Crystal record: RbInS2 (I-42d)

RbInS2 was built from KInS2 (I-42d; itself made from KInSe2 by substitution) by replacing K by Rb.

We optimised the atoms and lattice with plane-wave PBEsol in VASP, keeping the symmetry. We then ran the hybrid HSE06@PBE (GPAW) on the result. For comparison we relaxed it with the machine-learned potential PET-OMAD-S.

Computing times, on virtual CPUs of a shared server
Method | k-points | One run
PBEsol (VASP) | 5×5×5 | not given
HSE06@PBE (GPAW) | 3×3×3 | 2.7 min on 2 CPUs
PET-OMAD-S | n/a | 2.5 s on 1 CPU
One run is the wall time to compute the 8-atom cell from scratch, at fixed geometry with those k-points, plus any analysis of its bands, orbitals and charges, which differs between methods.

The formation energy's elemental references include the S8 molecule.

The crystal is tetragonal (I-42d). Its primitive cell in extended XYZ format, in Å:
8
Lattice="-3.681 3.681 4.376 3.681 -3.681 4.376 3.681 3.681 -4.376" pbc="T T T"
S 2.457 1.84 1.094
S 1.224 1.84 5.47
S 1.84 4.905 -1.094
S 1.84 -1.224 3.282
Rb 0 0 0
Rb 0 3.681 2.188
In 0 0 4.376
In 3.681 0 2.188

Rb has 4 S at 3.26 Å; In has 4 S at 2.47 Å.

Property | Method and value
Band gap (eV) | PBEsol gives 1.87, HSE06@PBE gives 2.85
Formation energy (eV/atom) | PBEsol gives −0.924, PET-OMAD-S gives −0.922
Volume per atom (Å³) | PBEsol gives 29.65, PET-OMAD-S gives 29.68
Harmonic-mean electron mass (m_e) | PBEsol gives 0.314
Harmonic-mean hole mass (m_e) | PBEsol gives 0.76

In PBEsol the gap is direct; the valence edge is mainly S p; the conduction edge is mainly In s, S p and S s.

At 0 K, PET-OMAD-S finds it unstable against strain.